Cd2HgSe2S (P3m1)

Cd2HgSe2S was built from Cd2HgS3 (P3m1; itself made from CdS by substitution) by replacing 66.7% of the S by Se in an ordered pattern.

The DFT code relaxed the cell in PBEsol, with the DFT code's soft PAW datasets, plane waves to 420 eV, Gaussian smearing of 0.02 eV. That geometry also served for the hybrid PBEsol0. A copy was also relaxed with the machine-learned potential PET-OMat-S.

Computing times, on virtual CPUs of a shared Intel Xeon (Granite Rapids) server
Method | k-points | One run
PBEsol | 7×7×1 | 2.1 min on 1 CPU
r2SCAN | 7×7×1 | 34 s on 1 CPU
PBEsol0 | 4×4×1 | 3.4 min on 2 CPUs
PET-OMat-S | n/a | under 1 s on 1 CPU
One run is the wall time to compute the 12-atom cell from scratch, at fixed geometry with those k-points, plus any analysis of its bands, orbitals and charges, which differs between methods.

Spin-orbit coupling is left out of the properties listed below, though the crystal holds Hg. The formation energy's elemental references include the S8 molecule. A review of the runs doubts the shear modulus and Debye temperature from elasticity from PBEsol, as the k-mesh, or the interpolation on it, may be too coarse.

Band gap (eV): PBEsol gives 0.00, PBEsol0 gives 1.17
Formation energy (eV/atom): PBEsol gives −0.463, PET-OMat-S gives −0.478
Volume per atom (Å³): PBEsol gives 27.18, PET-OMat-S gives 28.90
Bulk modulus (GPa): PBEsol gives 54, PET-OMat-S gives 45
Shear modulus (GPa): PET-OMat-S gives 16
Debye temperature from elasticity (K): PET-OMat-S gives 177

It has no band gap in PBEsol. The force field Stillinger-Weber disagrees on the Debye temperature from elasticity, giving 236 K.

At 0 K, PBEsol finds no imaginary vibration at the zone centre.

Trigonal, P3m1 (No. 156), with a = 4.251 Å, c = 20.847 Å
Se 1a (0, 0, 0.1245), 1c (2/3, 1/3, 0.4517), 1a (0, 0, 0.6240), 1b (1/3, 2/3, 0.7971)
S 1b (1/3, 2/3, 0.2897), 1c (2/3, 1/3, 0.9624)
Cd 1a (0, 0, 0.9980), 1b (1/3, 2/3, 0.1685), 1c (2/3, 1/3, 0.3248), 1c (2/3, 1/3, 0.8413)
Hg 1a (0, 0, 0.4974), 1b (1/3, 2/3, 0.6704)